Computed properties of Ti2Cl3I2Br (Pm)

This crystal was derived from Ti2Cl3I3 (Pm; itself made from TiI3 by substitution) by replacing 33.3% of the I by Br in an ordered pattern.

How was it computed?
We optimised the atoms and lattice with plane-wave PBE+D3(BJ) in GPAW, keeping the symmetry. We then ran r2SCAN (VASP) on the result.

Computing times, on virtual CPUs of a shared server
Method | k-points | One run
PBE+D3(BJ) (GPAW) | 6×6×6 | 4.3 min on 8 CPUs
r2SCAN (VASP) | 6×6×6 | not given
HSEsol (VASP) | 3×3×4 | not given
One run is the wall time to compute the 8-atom cell from scratch, at fixed geometry with those k-points, plus any analysis of its bands, orbitals and charges, which differs between methods.

The density of states is a broadened average over interpolated bands, and can be 20% or more from the value at the Fermi level itself. The orbitals' densities at the program's own Fermi level add up to more than the PBE+D3(BJ) density of states. Two such values in three are over 10% too low, and some by half. Spin-orbit coupling is left out of the properties listed below, though the crystal holds I. The formation energy's elemental references include the Br2 molecule and the I2 molecule. The spins were started parallel, and another order may lie lower. The k-mesh alone can make changes of about 3% in the density of states, so its trend here is hardly resolved. A review of the runs doubts the density of states, as the average over energy may be centred away from the program's own Fermi level.

Where are the atoms?
{"space_group": "Pm (No. 6)", "abc_angstrom": [6.354, 5.891, 6.86], "angles": [90, 117.46, 90], "sites": [["Cl", "1a", 0.7085, 0, 0.0103], ["Cl", "1b", 0.968, 0.5, 0.2761], ["Cl", "1b", 0.3041, 0.5, 0.0072], ["Ti", "2c", 0.9948, 0.2669, 0], ["Br", "1b", 0.6632, 0.5, 0.7032], ["I", "1a", 0.3434, 0, 0.3253], ["I", "1a", 0.0232, 0, 0.6778]]}

What does the calculation predict?
Property | PBE+D3(BJ) | r2SCAN
Band gap (eV) | 0.00 | 0.20
Formation energy (eV/atom) | −1.470 | n/a
Spin moment per atom (μB) | 0.01 | 0.00
Volume per atom (Å³) | 28.48 | n/a
Density of states within 0.4 eV of E_F (states/eV per atom) | 0.50 | n/a

It has no band gap in PBE+D3(BJ), and the states at the Fermi level are mainly Ti d.

What is known of its stability?
Its PBE+D3(BJ) energy of mixing from Ti2Cl3I3 and Ti2Cl3Br3 in the Pm structure is +4 meV/atom.